Relaxed structures: Sr3V2O8

The amount of In in Sr3V2O8 was varied, by putting it in place of one Sr atom (10-fold site) in cells of 52 and 26 atoms. In each cell the atoms and the lattice relaxed.

In substituting for Sr (10-fold site) in Sr3V2O8 (R-3m), 8.33% In, spin-polarized, relaxed in r2SCAN:
{"group": "R3m", "cell": {"a": 11.239, "c": 19.954}, "sites": [["In", "3a", 0, 0, 0.1994], ["O", "3a", 0, 0, 0.314], ["O", "3a", 0, 0, 0.6773], ["O", "9b", 0.0048, 0.5024, 0.6792], ["O", "9b", 0.0821, 0.1642, 0.4309], ["O", "9b", 0.083, 0.166, 0.8986], ["O", "9b", 0.1655, 0.0828, 0.5639], ["O", "9b", 0.1657, 0.0828, 0.1052], ["O", "9b", 0.1694, 0.3389, 0.6562], ["O", "18c", 0.0012, 0.2504, 0.7683], ["O", "18c", 0.0792, 0.4111, 0.8995], ["Sr", "3a", 0, 0, 0.0004], ["Sr", "3a", 0, 0, 0.7982], ["Sr", "9b", 0.0001, 0.5, 0.2017], ["Sr", "9b", 0.0038, 0.5019, 0.7996], ["Sr", "9b", 0.1675, 0.335, 0.3326], ["V", "3a", 0, 0, 0.4007], ["V", "3a", 0, 0, 0.5926], ["V", "9b", 0.0022, 0.5011, 0.5946], ["V", "9b", 0.1676, 0.3351, 0.7408]]}

In substituting for Sr (10-fold site) in Sr3V2O8 (R-3m), 8.33% In, spin-polarized, relaxed in PBEsol:
{"group": "R3m", "cell": {"a": 11.173, "c": 19.839}, "sites": [["In", "3a", 0, 0, 0.1997], ["O", "3a", 0, 0, 0.3138], ["O", "3a", 0, 0, 0.6777], ["O", "9b", 0.006, 0.503, 0.6797], ["O", "9b", 0.0824, 0.1649, 0.8983], ["O", "9b", 0.0826, 0.1653, 0.4312], ["O", "9b", 0.1648, 0.0824, 0.1051], ["O", "9b", 0.1665, 0.0833, 0.5635], ["O", "9b", 0.1688, 0.3375, 0.6557], ["O", "18c", 0.0001, 0.2496, 0.7686], ["O", "18c", 0.0786, 0.4115, 0.8995], ["Sr", "3a", 0, 0, 0.0003], ["Sr", "3a", 0, 0, 0.7983], ["Sr", "9b", 0.0007, 0.5004, 0.2016], ["Sr", "9b", 0.0051, 0.5026, 0.7998], ["Sr", "9b", 0.1678, 0.3356, 0.3326], ["V", "3a", 0, 0, 0.4009], ["V", "3a", 0, 0, 0.5924], ["V", "9b", 0.0025, 0.5012, 0.5946], ["V", "9b", 0.1673, 0.3347, 0.7408]]}

In substituting for Sr (10-fold site) in Sr3V2O8 (R-3m), 8.33% In, spin-polarized, relaxed in HSE06:
{"group": "R3m", "cell": {"a": 11.292, "c": 19.866}, "sites": [["In", "3a", 0, 0, 0.2014], ["O", "3a", 0, 0, 0.314], ["O", "3a", 0, 0, 0.6768], ["O", "9b", 0.006, 0.503, 0.6791], ["O", "9b", 0.0814, 0.1627, 0.4299], ["O", "9b", 0.0836, 0.1671, 0.8991], ["O", "9b", 0.1641, 0.0821, 0.564], ["O", "9b", 0.1678, 0.0839, 0.1041], ["O", "9b", 0.1683, 0.3366, 0.6563], ["O", "18c", 0.0025, 0.2508, 0.7679], ["O", "18c", 0.0801, 0.4105, 0.9004], ["Sr", "3a", 0, 0, 0.0007], ["Sr", "3a", 0, 0, 0.7986], ["Sr", "9b", 0.0006, 0.5003, 0.2013], ["Sr", "9b", 0.0063, 0.5032, 0.8], ["Sr", "9b", 0.1681, 0.3361, 0.3326], ["V", "3a", 0, 0, 0.4004], ["V", "3a", 0, 0, 0.5924], ["V", "9b", 0.0027, 0.5014, 0.5949], ["V", "9b", 0.1672, 0.3343, 0.7405]]}

In substituting for Sr (10-fold site) in Sr3V2O8 (R-3m), 16.7% In, spin-polarized, relaxed in r2SCAN:
26
Lattice="-5.6149 0 0 -2.8074 -4.8626 0 2.8074 -1.6209 13.2349" pbc="T T T"
Sr -2.807 -4.863 0.028
O -5.615 -3.242 0.249
V -2.807 -1.621 1.505
O -2.807 -3.246 2.07
O -4.215 -0.808 2.07
O -1.4 -0.808 2.07
Sr -5.615 -3.242 2.678
In -2.807 -4.863 3.985
O -5.615 -4.868 4.607
O -4.206 -2.429 4.607
O -1.408 -2.429 4.607
V -2.807 -1.621 5.171
O -2.807 -4.863 6.26
Sr -5.615 -3.242 6.57
O -2.807 -1.621 6.861
V -2.807 -4.863 7.981
O -4.192 -4.063 8.585
O -1.423 -4.063 8.585
O 0 -1.599 8.585
Sr -2.807 -1.621 9.226
Sr 0 -3.242 10.622
O -4.205 -5.67 11.223
O -1.41 -5.67 11.223
O -2.807 -3.248 11.223
V -2.807 -4.863 11.797
O 0 -3.242 13.047

In substituting for Sr (10-fold site) in Sr3V2O8 (R-3m), 16.7% In, spin-polarized, relaxed in PBEsol (doubtful):
26
Lattice="-5.5739 0 0 -2.7869 -4.8271 0 2.7869 -1.609 13.185" pbc="T T T"
Sr -2.787 -4.827 0.022
O -5.574 -3.218 0.254
V -2.787 -1.609 1.497
O -2.787 -3.235 2.058
O -4.195 -0.796 2.058
O -1.379 -0.796 2.058
Sr -5.574 -3.218 2.662
In -2.787 -4.827 3.98
O -5.574 -4.818 4.577
O -4.188 -2.418 4.577
O -1.386 -2.418 4.577
V -2.787 -1.609 5.14
O -2.787 -4.827 6.256
Sr -5.574 -3.218 6.55
O -2.787 -1.609 6.83
V -2.787 -4.827 7.97
O -4.174 -4.026 8.569
O -1.4 -4.026 8.569
O 0 -1.602 8.569
Sr -2.787 -1.609 9.189
Sr 0 -3.218 10.586
O -4.184 -5.634 11.176
O -1.39 -5.634 11.176
O -2.787 -3.214 11.176
V -2.787 -4.827 11.751
O 0 -3.218 12.988
